Relaxed structures: GeSe

The crystal structure of GeSe was changed from rocksalt to NiAs type, Pbcn or Pnma. The composition was held, and the atoms and the lattice relaxed within each structure's symmetry.

GeSe (Fm-3m), unstable to distortion according to a learned potential, relaxed in rev-vdW-DF2 (VASP):
{"group": "Fm-3m", "cell": {"a": 5.639}, "sites": [["Ge", "4a", 0, 0, 0], ["Se", "4b", 0, 0, 0.5]]}

GeSe (Fm-3m), unstable to distortion according to a learned potential, relaxed in vdW-DF-cx (SIESTA):
{"group": "Fm-3m", "cell": {"a": 5.673}, "sites": [["Ge", "4a", 0, 0, 0], ["Se", "4b", 0, 0, 0.5]]}

GeSe (P63/mmc), unstable to distortion according to a learned potential, relaxed in rev-vdW-DF2 (VASP):
{"group": "P6_3/mmc", "cell": {"a": 3.903, "c": 6.954}, "sites": [["Ge", "2a", 0, 0, 0], ["Se", "2c", "1/3", "2/3", 0.25]]}

GeSe (Ibam), unstable to distortion according to a learned potential, relaxed in rev-vdW-DF2 (VASP):
{"group": "Ibam", "cell": {"a": 8.748, "b": 11.576, "c": 3.849}, "sites": [["Ge", "8j", 0.1413, 0.3529, 0], ["Se", "8j", 0.1639, 0.1279, 0]]}

GeSe (Ibam), unstable to distortion according to a learned potential, relaxed in vdW-DF-cx (SIESTA):
{"group": "Ibam", "cell": {"a": 8.7, "b": 11.582, "c": 3.869}, "sites": [["Ge", "8j", 0.1383, 0.355, 0], ["Se", "8j", 0.1624, 0.1274, 0]]}

GeSe (Pnma), relaxed in vdW-DF-cx (SIESTA):
{"group": "Pnma", "cell": {"a": 11.049, "b": 3.937, "c": 4.351}, "sites": [["Ge", "4c", 0.1218, 0.25, 0.1092], ["Se", "4c", 0.1444, 0.75, 0.5089]]}
